Relaxed structures: W4Si3Ge5

Hydrostatic pressure was applied to W4Si3Ge5. The atoms and the lattice relaxed at each pressure.

W4Si3Ge5 (Imm2), relaxed in optB88-vdW (VASP):
{"group": "Imm2", "cell": {"a": 4.684, "b": 9.37, "c": 8.143}, "sites": [["Ge", "2a", 0, 0, 0.3342], ["Ge", "2a", 0, 0, 0.6635], ["Ge", "2b", 0, 0.5, 0.3376], ["Ge", "4d", 0, 0.2525, 0.836], ["Si", "2b", 0, 0.5, 0.661], ["Si", "4d", 0, 0.2498, 0.16], ["W", "2a", 0, 0, 0.0071], ["W", "2b", 0, 0.5, 0.001], ["W", "4d", 0, 0.2526, 0.5017]]}

W4Si3Ge5 (Imm2), relaxed in BEEF-vdW (VASP):
{"group": "Imm2", "cell": {"a": 4.667, "b": 9.336, "c": 8.13}, "sites": [["Ge", "2a", 0, 0, 0.6631], ["Ge", "2b", 0, 0.5, 0.3358], ["Ge", "2b", 0, 0.5, 0.6668], ["Ge", "4d", 0, 0.2472, 0.1648], ["Si", "2a", 0, 0, 0.3383], ["Si", "4d", 0, 0.2503, 0.8392], ["W", "2a", 0, 0, 0.9988], ["W", "2b", 0, 0.5, 0.9928], ["W", "4d", 0, 0.2473, 0.4982]]}

W4Si3Ge5 (Imm2), relaxed in HISS+SOC (our DFT code):
{"group": "Imm2", "cell": {"a": 4.61, "b": 9.225, "c": 7.977}, "sites": [["Ge", "2a", 0, 0, 0.3362], ["Ge", "2a", 0, 0, 0.6662], ["Ge", "2b", 0, 0.5, 0.6627], ["Ge", "4d", 0, 0.2525, 0.164], ["Si", "2b", 0, 0.5, 0.3385], ["Si", "4d", 0, 0.2497, 0.8391], ["W", "2a", 0, 0, 0.9943], ["W", "2b", 0, 0.5, 0.9991], ["W", "4d", 0, 0.2522, 0.4984]]}

W4Si3Ge5 (Imm2), at 5 GPa, relaxed in r2SCAN (our DFT code):
{"group": "Imm2", "cell": {"a": 4.605, "b": 9.212, "c": 7.979}, "sites": [["Ge", "2a", 0, 0, 0.337], ["Ge", "2b", 0, 0.5, 0.3332], ["Ge", "2b", 0, 0.5, 0.6642], ["Ge", "4d", 0, 0.2474, 0.8356], ["Si", "2a", 0, 0, 0.662], ["Si", "4d", 0, 0.2502, 0.1613], ["W", "2a", 0, 0, 0.0008], ["W", "2b", 0, 0.5, 0.0058], ["W", "4d", 0, 0.2478, 0.5015]]}

W4Si3Ge5 (Imm2), at 5 GPa, relaxed in PBEsol (our DFT code):
{"group": "Imm2", "cell": {"a": 4.585, "b": 9.172, "c": 7.988}, "sites": [["Ge", "2a", 0, 0, 0.3364], ["Ge", "2b", 0, 0.5, 0.3329], ["Ge", "2b", 0, 0.5, 0.6646], ["Ge", "4d", 0, 0.2476, 0.8351], ["Si", "2a", 0, 0, 0.6626], ["Si", "4d", 0, 0.2501, 0.1619], ["W", "2a", 0, 0, 0.0009], ["W", "2b", 0, 0.5, 0.0059], ["W", "4d", 0, 0.2478, 0.5013]]}

W4Si3Ge5 (Imm2), at 5 GPa, relaxed in BEEF-vdW (VASP):
{"group": "Imm2", "cell": {"a": 4.627, "b": 9.255, "c": 8.065}, "sites": [["Ge", "2a", 0, 0, 0.3328], ["Ge", "2a", 0, 0, 0.6647], ["Ge", "2b", 0, 0.5, 0.3365], ["Ge", "4d", 0, 0.2527, 0.8348], ["Si", "2b", 0, 0.5, 0.6623], ["Si", "4d", 0, 0.2498, 0.1615], ["W", "2a", 0, 0, 0.0068], ["W", "2b", 0, 0.5, 0.0011], ["W", "4d", 0, 0.2525, 0.5016]]}

W4Si3Ge5 (Imm2), at 5 GPa, relaxed in r2SCAN+SOC (our DFT code):
{"group": "Imm2", "cell": {"a": 4.605, "b": 9.212, "c": 7.978}, "sites": [["Ge", "2a", 0, 0, 0.3331], ["Ge", "2a", 0, 0, 0.6643], ["Ge", "2b", 0, 0.5, 0.3369], ["Ge", "4d", 0, 0.2526, 0.8355], ["Si", "2b", 0, 0.5, 0.6621], ["Si", "4d", 0, 0.2498, 0.1614], ["W", "2a", 0, 0, 0.0058], ["W", "2b", 0, 0.5, 0.0009], ["W", "4d", 0, 0.2523, 0.5015]]}

W4Si3Ge5 (Imm2), at 5 GPa, relaxed in HSE06 (our DFT code):
{"group": "Imm2", "cell": {"a": 4.595, "b": 9.192, "c": 7.971}, "sites": [["Ge", "2a", 0, 0, 0.3335], ["Ge", "2a", 0, 0, 0.6641], ["Ge", "2b", 0, 0.5, 0.337], ["Ge", "4d", 0, 0.2525, 0.8357], ["Si", "2b", 0, 0.5, 0.6618], ["Si", "4d", 0, 0.2497, 0.1612], ["W", "2a", 0, 0, 0.0058], ["W", "2b", 0, 0.5, 0.0009], ["W", "4d", 0, 0.2522, 0.5016]]}

W4Si3Ge5 (Imm2), at 5 GPa, relaxed in HISS+SOC (our DFT code):
{"group": "Imm2", "cell": {"a": 4.577, "b": 9.157, "c": 7.927}, "sites": [["Ge", "2a", 0, 0, 0.3359], ["Ge", "2a", 0, 0, 0.6665], ["Ge", "2b", 0, 0.5, 0.663], ["Ge", "4d", 0, 0.2525, 0.1643], ["Si", "2b", 0, 0.5, 0.3381], ["Si", "4d", 0, 0.2497, 0.8386], ["W", "2a", 0, 0, 0.9945], ["W", "2b", 0, 0.5, 0.9992], ["W", "4d", 0, 0.2522, 0.4985]]}

W4Si3Ge5 (Imm2), at 10 GPa, relaxed in r2SCAN (our DFT code):
{"group": "Imm2", "cell": {"a": 4.572, "b": 9.144, "c": 7.929}, "sites": [["Ge", "2a", 0, 0, 0.3366], ["Ge", "2b", 0, 0.5, 0.3329], ["Ge", "2b", 0, 0.5, 0.6646], ["Ge", "4d", 0, 0.2475, 0.8353], ["Si", "2a", 0, 0, 0.6624], ["Si", "4d", 0, 0.2502, 0.1618], ["W", "2a", 0, 0, 0.0008], ["W", "2b", 0, 0.5, 0.0056], ["W", "4d", 0, 0.2479, 0.5014]]}

W4Si3Ge5 (Imm2), at 10 GPa, relaxed in PBEsol (our DFT code):
{"group": "Imm2", "cell": {"a": 4.552, "b": 9.106, "c": 7.936}, "sites": [["Ge", "2a", 0, 0, 0.3361], ["Ge", "2b", 0, 0.5, 0.3326], ["Ge", "2b", 0, 0.5, 0.665], ["Ge", "4d", 0, 0.2476, 0.8348], ["Si", "2a", 0, 0, 0.663], ["Si", "4d", 0, 0.2501, 0.1624], ["W", "2a", 0, 0, 0.0008], ["W", "2b", 0, 0.5, 0.0056], ["W", "4d", 0, 0.2479, 0.5013]]}

W4Si3Ge5 (Imm2), at 10 GPa, relaxed in BEEF-vdW (VASP):
{"group": "Imm2", "cell": {"a": 4.591, "b": 9.183, "c": 8.008}, "sites": [["Ge", "2a", 0, 0, 0.3361], ["Ge", "2b", 0, 0.5, 0.3324], ["Ge", "2b", 0, 0.5, 0.6651], ["Ge", "4d", 0, 0.2474, 0.8345], ["Si", "2a", 0, 0, 0.6628], ["Si", "4d", 0, 0.2501, 0.1621], ["W", "2a", 0, 0, 0.001], ["W", "2b", 0, 0.5, 0.0065], ["W", "4d", 0, 0.2476, 0.5015]]}

W4Si3Ge5 (Imm2), at 10 GPa, relaxed in r2SCAN+SOC (our DFT code):
{"group": "Imm2", "cell": {"a": 4.571, "b": 9.144, "c": 7.928}, "sites": [["Ge", "2a", 0, 0, 0.3366], ["Ge", "2b", 0, 0.5, 0.3328], ["Ge", "2b", 0, 0.5, 0.6646], ["Ge", "4d", 0, 0.2475, 0.8352], ["Si", "2a", 0, 0, 0.6625], ["Si", "4d", 0, 0.2502, 0.1619], ["W", "2a", 0, 0, 0.0008], ["W", "2b", 0, 0.5, 0.0056], ["W", "4d", 0, 0.2478, 0.5014]]}

W4Si3Ge5 (Imm2), at 10 GPa, relaxed in HSE06 (our DFT code):
{"group": "Imm2", "cell": {"a": 4.562, "b": 9.127, "c": 7.922}, "sites": [["Ge", "2a", 0, 0, 0.3367], ["Ge", "2b", 0, 0.5, 0.3332], ["Ge", "2b", 0, 0.5, 0.6644], ["Ge", "4d", 0, 0.2476, 0.8354], ["Si", "2a", 0, 0, 0.6622], ["Si", "4d", 0, 0.2502, 0.1617], ["W", "2a", 0, 0, 0.0009], ["W", "2b", 0, 0.5, 0.0056], ["W", "4d", 0, 0.2479, 0.5015]]}

W4Si3Ge5 (Imm2), at 10 GPa, relaxed in HISS+SOC (our DFT code):
{"group": "Imm2", "cell": {"a": 4.546, "b": 9.095, "c": 7.881}, "sites": [["Ge", "2a", 0, 0, 0.3332], ["Ge", "2a", 0, 0, 0.6644], ["Ge", "2b", 0, 0.5, 0.3367], ["Ge", "4d", 0, 0.2524, 0.8354], ["Si", "2b", 0, 0.5, 0.6623], ["Si", "4d", 0, 0.2498, 0.1618], ["W", "2a", 0, 0, 0.0053], ["W", "2b", 0, 0.5, 0.0008], ["W", "4d", 0, 0.2521, 0.5014]]}

W4Si3Ge5 (Imm2), at 15 GPa, relaxed in r2SCAN (our DFT code):
{"group": "Imm2", "cell": {"a": 4.541, "b": 9.082, "c": 7.884}, "sites": [["Ge", "2a", 0, 0, 0.3363], ["Ge", "2b", 0, 0.5, 0.3326], ["Ge", "2b", 0, 0.5, 0.6649], ["Ge", "4d", 0, 0.2475, 0.835], ["Si", "2a", 0, 0, 0.6628], ["Si", "4d", 0, 0.2501, 0.1623], ["W", "2a", 0, 0, 0.0008], ["W", "2b", 0, 0.5, 0.0054], ["W", "4d", 0, 0.2479, 0.5014]]}

W4Si3Ge5 (Imm2), at 15 GPa, relaxed in PBEsol (our DFT code):
{"group": "Imm2", "cell": {"a": 4.522, "b": 9.045, "c": 7.89}, "sites": [["Ge", "2a", 0, 0, 0.3358], ["Ge", "2b", 0, 0.5, 0.3324], ["Ge", "2b", 0, 0.5, 0.6653], ["Ge", "4d", 0, 0.2477, 0.8345], ["Si", "2a", 0, 0, 0.6633], ["Si", "4d", 0, 0.2501, 0.1628], ["W", "2a", 0, 0, 0.0008], ["W", "2b", 0, 0.5, 0.0054], ["W", "4d", 0, 0.248, 0.5012]]}

W4Si3Ge5 (Imm2), at 15 GPa, relaxed in optB88-vdW (VASP):
{"group": "Imm2", "cell": {"a": 4.572, "b": 9.146, "c": 7.962}, "sites": [["Ge", "2a", 0, 0, 0.3363], ["Ge", "2b", 0, 0.5, 0.333], ["Ge", "2b", 0, 0.5, 0.6648], ["Ge", "4d", 0, 0.2477, 0.8349], ["Si", "2a", 0, 0, 0.6627], ["Si", "4d", 0, 0.2501, 0.1619], ["W", "2a", 0, 0, 0.0008], ["W", "2b", 0, 0.5, 0.006], ["W", "4d", 0, 0.2477, 0.5013]]}

W4Si3Ge5 (Imm2), at 15 GPa, relaxed in BEEF-vdW (VASP):
{"group": "Imm2", "cell": {"a": 4.558, "b": 9.118, "c": 7.957}, "sites": [["Ge", "2a", 0, 0, 0.3346], ["Ge", "2a", 0, 0, 0.6679], ["Ge", "2b", 0, 0.5, 0.6643], ["Ge", "4d", 0, 0.2526, 0.1658], ["Si", "2b", 0, 0.5, 0.3368], ["Si", "4d", 0, 0.2499, 0.8374], ["W", "2a", 0, 0, 0.9938], ["W", "2b", 0, 0.5, 0.9991], ["W", "4d", 0, 0.2523, 0.4986]]}

W4Si3Ge5 (Imm2), at 15 GPa, relaxed in r2SCAN+SOC (our DFT code):
{"group": "Imm2", "cell": {"a": 4.54, "b": 9.082, "c": 7.882}, "sites": [["Ge", "2a", 0, 0, 0.3325], ["Ge", "2a", 0, 0, 0.6649], ["Ge", "2b", 0, 0.5, 0.3362], ["Ge", "4d", 0, 0.2525, 0.8349], ["Si", "2b", 0, 0.5, 0.6629], ["Si", "4d", 0, 0.2499, 0.1623], ["W", "2a", 0, 0, 0.0054], ["W", "2b", 0, 0.5, 0.0008], ["W", "4d", 0, 0.2521, 0.5014]]}

W4Si3Ge5 (Imm2), at 15 GPa, relaxed in HSE06 (our DFT code):
{"group": "Imm2", "cell": {"a": 4.533, "b": 9.068, "c": 7.878}, "sites": [["Ge", "2a", 0, 0, 0.333], ["Ge", "2a", 0, 0, 0.6647], ["Ge", "2b", 0, 0.5, 0.3364], ["Ge", "4d", 0, 0.2524, 0.8351], ["Si", "2b", 0, 0.5, 0.6625], ["Si", "4d", 0, 0.2498, 0.1621], ["W", "2a", 0, 0, 0.0054], ["W", "2b", 0, 0.5, 0.0008], ["W", "4d", 0, 0.252, 0.5014]]}

W4Si3Ge5 (Imm2), at 15 GPa, relaxed in HISS+SOC (our DFT code):
{"group": "Imm2", "cell": {"a": 4.518, "b": 9.037, "c": 7.84}, "sites": [["Ge", "2a", 0, 0, 0.3364], ["Ge", "2b", 0, 0.5, 0.333], ["Ge", "2b", 0, 0.5, 0.6647], ["Ge", "4d", 0, 0.2476, 0.8352], ["Si", "2a", 0, 0, 0.6626], ["Si", "4d", 0, 0.2502, 0.1622], ["W", "2a", 0, 0, 0.0008], ["W", "2b", 0, 0.5, 0.0052], ["W", "4d", 0, 0.248, 0.5013]]}
